Relaxed structures: Hf4PtSi3

Biaxial strain was applied to Hf4PtSi3 in the (001) plane. Positive strain is tensile. Indices refer to the conventional cell of the ordered crystal (Pm). The atoms and the rest of the lattice relaxed, so that the only stress is the imposed one.

Hf4PtSi3 (Pm), +1.5% biaxial strain in the (001) plane, relaxed in PBE (VASP):
{"group": "Pm", "cell": {"a": 5.394, "b": 3.868, "c": 6.978, "beta": 90.24}, "sites": [["Hf", "1a", 0.6195, 0, 0.6773], ["Hf", "1a", 0.8743, 0, 0.1724], ["Hf", "1b", 0.1227, 0.5, 0.8271], ["Hf", "1b", 0.3824, 0.5, 0.3232], ["Pt", "1b", 0.8655, 0.5, 0.459], ["Si", "1a", 0.1407, 0, 0.5416], ["Si", "1a", 0.3601, 0, 0.0431], ["Si", "1b", 0.6348, 0.5, 0.9563]]}

Hf4PtSi3 (Pm), +3% biaxial strain in the (001) plane, relaxed in PBE (VASP):
{"group": "Pm", "cell": {"a": 5.473, "b": 3.925, "c": 6.872, "beta": 90.2}, "sites": [["Hf", "1a", 0.6195, 0, 0.6753], ["Hf", "1a", 0.8727, 0, 0.1719], ["Hf", "1b", 0.1245, 0.5, 0.8283], ["Hf", "1b", 0.382, 0.5, 0.3248], ["Pt", "1b", 0.8671, 0.5, 0.4592], ["Si", "1a", 0.1397, 0, 0.5409], ["Si", "1a", 0.3602, 0, 0.044], ["Si", "1b", 0.6344, 0.5, 0.9557]]}

Hf4PtSi3 (Pm), +4.5% biaxial strain in the (001) plane, relaxed in PBE (VASP):
{"group": "Pm", "cell": {"a": 5.553, "b": 3.982, "c": 6.764, "beta": 90.13}, "sites": [["Hf", "1a", 0.6196, 0, 0.6734], ["Hf", "1a", 0.8704, 0, 0.1714], ["Hf", "1b", 0.1266, 0.5, 0.8295], ["Hf", "1b", 0.3816, 0.5, 0.3263], ["Pt", "1b", 0.8692, 0.5, 0.4591], ["Si", "1a", 0.139, 0, 0.5402], ["Si", "1a", 0.3596, 0, 0.045], ["Si", "1b", 0.634, 0.5, 0.9552]]}

Hf4PtSi3 (Pm), +4.5% biaxial strain in the (001) plane, other dimensions held, relaxed in PBE (VASP):
{"group": "Pm", "cell": {"a": 5.553, "b": 3.982, "c": 7.083, "beta": 90.26}, "sites": [["Hf", "1a", 0.6194, 0, 0.6757], ["Hf", "1a", 0.8709, 0, 0.1756], ["Hf", "1b", 0.1246, 0.5, 0.8259], ["Hf", "1b", 0.3842, 0.5, 0.3234], ["Pt", "1b", 0.8676, 0.5, 0.4599], ["Si", "1a", 0.1388, 0, 0.5399], ["Si", "1a", 0.3576, 0, 0.0441], ["Si", "1b", 0.6368, 0.5, 0.9555]]}
